Relaxed structures: Sc3InGaN5

In Sc3InGaN5, every In atom was replaced by Al or Y. Each began in the structure of Sc3InGaN5, and the atoms and the lattice relaxed within its symmetry.

Sc3YGaN5 (Cm), relaxed in PBEsol (VASP):
{"group": "Cm", "cell": {"a": 10.487, "b": 3.177, "c": 7.855, "beta": 117.73}, "sites": [["Ga", "2a", 0.0174, 0, 0.0222], ["N", "2a", 0.0892, 0.5, 0.9109], ["N", "2a", 0.2013, 0, 0.2967], ["N", "2a", 0.2899, 0.5, 0.6743], ["N", "2a", 0.407, 0, 0.1053], ["N", "2a", 0.4933, 0.5, 0.4901], ["Sc", "2a", 0.0994, 0.5, 0.3951], ["Sc", "2a", 0.3063, 0.5, 0.2073], ["Sc", "2a", 0.3944, 0, 0.5941], ["Y", "2a", 0.2019, 0, 0.8039]]}
